Computed properties of Zr4PbCdC2 (P-6m2)

This crystal was derived from Zr4GaSnC2 (P-6m2) by replacing Sn by Cd, then replacing Ga by Ge, then replacing Ge by Pb.

Method
We optimised the atoms and lattice with plane-wave r2SCAN in VASP, keeping the symmetry. For comparison we relaxed it with PBEsol (VASP) and the machine-learned potential PET-MAD-S 1.6.

Computing times, on virtual CPUs of a shared Intel Xeon server
Method | k-points | One run
r2SCAN (VASP) | 12×12×3 | not given
PBEsol (VASP) | 12×12×3 | not given
rSCAN (GPAW) | 12×12×3 | 2.2 min on 6 CPUs
MS-B86bl (VASP) | 12×12×3 | not given
HSE06 (VASP) | 10×10×2 | not given
PET-MAD-S 1.6 | n/a | under 1 s on 1 CPU
One run is the wall time to compute the 8-atom cell from scratch, at fixed geometry with those k-points, plus any analysis of its bands, orbitals and charges, which differs between methods. HSE06 (VASP) takes its exact exchange from every second k-point along each axis.

The formation energy's elemental references include diamond-cubic C. Optical values are for the mean permittivity over polarisations, from direct transitions, broadened by 0.1 eV or more, and lack excitons, local fields and phonons. They have a k-mesh of their own (18×18×4), which can leave them a few per cent off. Free electrons have Gaussian fillings of 0.2 eV here, and an assumed damping of 0.1 eV. In tests on known metals, the reflectance of orange or red light was typically 5 points off, but up to 30 in coloured ones such as copper and gold. In tests on known crystals, the index and extinction at 193 nm were typically 0.1 off, and at times 0.6.

Structure
data_Zr4PbCdC2
_symmetry_space_group_name_H-M 'P-6m2'
_symmetry_Int_Tables_number 187
_cell_length_a 3.375
_cell_length_b 3.375
_cell_length_c 15.04
_cell_angle_alpha 90
_cell_angle_beta 90
_cell_angle_gamma 120
loop_
_atom_site_label
_atom_site_fract_x
_atom_site_fract_y
_atom_site_fract_z
C1 0.3333 0.6667 0.2491
Pb1 0.6667 0.3333 0
Zr1 0.6667 0.3333 0.3313
Zr2 0 0 0.1671
Cd1 0 0 0.5

Stability
At 0 K, PET-MAD-S 1.6 finds no imaginary vibration in a supercell of 32 atoms.

Properties
Property | r2SCAN | PBEsol | PET-MAD-S 1.6
Formation energy (eV/atom) | −0.757 | −0.690 | −0.736
Volume per atom (Å³) | 18.54 | 18.02 | 18.53
Reflectance at 589 nm (%) | 48.4 | 50.0 | n/a
Refractive index at 589 nm | 2.69 | 2.89 | n/a
Extinction coefficient at 193 nm | 2.20 | 2.42 | n/a
Bulk modulus (GPa) | n/a | n/a | 99

It has no band gap in r2SCAN, and the states at the Fermi level are mainly Zr d. It has none in HSE06 either.